Computed properties of SrPd3Cu2 (P6/mmm)

This crystal was built from SrPd3Au2 (P6/mmm) by replacing Au by Cu.

The geometry is from r2SCAN (VASP, 520 eV cutoff) under symmetry constraints. Single-point runs followed with the hybrid HSE06 (VASP) and LDA+SOC (GPAW). Values from PBEsol (VASP) follow a separate relaxation.

Computing times, on virtual CPUs of a shared Intel Xeon server
Method | k-points | One run
r2SCAN (VASP) | 8×8×9 | not given
PBEsol (VASP) | 8×8×9 | not given
LDA+SOC (GPAW) | 8×8×9 | 3.8 min on 2 CPUs
M11-L (VASP) | 8×8×9 | not given
SCAN (GPAW) | 8×8×9 | 1.9 min on 8 CPUs
HSE06 (VASP) | 6×6×8 | not given
One run is the wall time to compute the 6-atom cell from scratch, at fixed geometry with those k-points, plus any analysis of its bands, orbitals and charges, which differs between methods. HSE06 (VASP) takes its exact exchange from every second k-point along each axis.

Optical values are for the mean permittivity over polarisations, from direct transitions, broadened by 0.1 eV or more, and lack excitons, local fields and phonons. They have a k-mesh of their own (14×14×14), which can leave them a few per cent off. Free electrons have Gaussian fillings of 0.2 eV here, and an assumed damping of 0.1 eV. In tests on known metals, the reflectance of orange or red light was typically 5 points off, but up to 30 in coloured ones such as copper and gold. In tests on known crystals, the index and extinction at 193 nm were typically 0.1 off, and at times 0.6. HSE06 tends to make a metal's bands too wide and its moments too large, so a GGA is often nearer to measurement. The density of states is a broadened average over interpolated bands, and can be 20% or more from the value at the Fermi level itself.

Property | Method and value
Formation energy (eV/atom) | r2SCAN gives −0.397, PBEsol gives −0.350
Volume per atom (Å³) | r2SCAN gives 17.49, PBEsol gives 17.04
Reflectance at 589 nm (%) | r2SCAN gives 58.7, PBEsol gives 60.8
Refractive index at 589 nm | r2SCAN gives 2.88, PBEsol gives 2.74
Extinction coefficient at 193 nm | r2SCAN gives 1.37, PBEsol gives 1.37
Density of states at E_F (states/eV per atom) | r2SCAN gives 0.38, HSE06 gives 0.23, PBEsol gives 0.44, LDA+SOC gives 0.47
Highest phonon at Γ (cm⁻¹) | PBEsol gives 262

It has no band gap in r2SCAN, and the states at the Fermi level are mainly Pd d. It has none in HSE06 either.

At 0 K, PBEsol finds no imaginary vibration at the zone centre, though the machine-learned potential PET-OMat-S finds a vibration that is very soft or unstable.

data_SrPd3Cu2
_symmetry_space_group_name_H-M 'P6/mmm'
_symmetry_Int_Tables_number 191
_cell_length_a 5.453
_cell_length_b 5.453
_cell_length_c 4.075
_cell_angle_alpha 90
_cell_angle_beta 90
_cell_angle_gamma 120
loop_
_atom_site_label
_atom_site_fract_x
_atom_site_fract_y
_atom_site_fract_z
Sr1 0 0 0
Pd1 0 0.5 0.5
Cu1 0.3333 0.6667 0